LaAg2Sn (P63/mmc)

The starting structure is a calculated one from the Alexandria database (agm002247461).

We optimised the atoms and lattice with plane-wave r2SCAN in our DFT code, keeping the symmetry. We then ran the hybrid HSE06 (our DFT code) on the result. For comparison we relaxed it with PBEsol (our DFT code) and the machine-learned potential MACE-MPA-0.

Computing times, on virtual CPUs of a shared AMD EPYC server
Method | k-points | One run
r2SCAN (our DFT code) | 10×10×4 | 50 s on 1 CPU
r2SCAN (VASP) | 10×10×4 | not given
PBEsol (our DFT code) | 10×10×4 | 36 s on 1 CPU
r2SCAN+SOC (our DFT code) | 10×10×4 | 52 s on 2 CPUs
HSE06 (our DFT code) | 10×10×4 | 36 s on 12 CPUs
HSE12 (our DFT code) | 10×10×4 | 41 s on 12 CPUs
MACE-MPA-0 | n/a | under 1 s on 1 CPU
One run is the wall time to compute the 8-atom cell from scratch, at fixed geometry with those k-points, plus any analysis of its bands, orbitals and charges, which differs between methods.

HSE06 tends to make a metal's bands too wide and its moments too large, so a GGA is often nearer to measurement. The density of states is a broadened average over interpolated bands, and can be 20% or more from the value at the Fermi level itself.

data_LaAg2Sn
_symmetry_space_group_name_H-M 'P63/mmc'
_symmetry_Int_Tables_number 194
_cell_length_a 4.813
_cell_length_b 4.813
_cell_length_c 9.637
_cell_angle_alpha 90
_cell_angle_beta 90
_cell_angle_gamma 120
loop_
_atom_site_label
_atom_site_fract_x
_atom_site_fract_y
_atom_site_fract_z
Ag1 0.6667 0.3333 0.0941
Sn1 0 0 0
La1 0.3333 0.6667 0.25

Property | Method and value
Formation energy (eV/atom) | r2SCAN gives −0.438, PBEsol gives −0.440, MACE-MPA-0 gives −0.463
Volume per atom (Å³) | r2SCAN gives 24.16, PBEsol gives 23.20, MACE-MPA-0 gives 24.29
Bulk modulus (GPa) | PBEsol gives 79, MACE-MPA-0 gives 70
Density of states at E_F (states/eV per atom) | r2SCAN gives 0.68, HSE06 gives 0.62, PBEsol gives 0.73
Shear modulus (GPa) | PBEsol gives 20, MACE-MPA-0 gives 25
Debye temperature from elasticity (K) | PBEsol gives 180, MACE-MPA-0 gives 203
Highest phonon at Γ (cm⁻¹) | PBEsol gives 134, MACE-MPA-0 gives 119

It has no band gap in r2SCAN. It has none in HSE06 or HSE12 either.

At 0 K, PBEsol finds no imaginary vibration at the zone centre.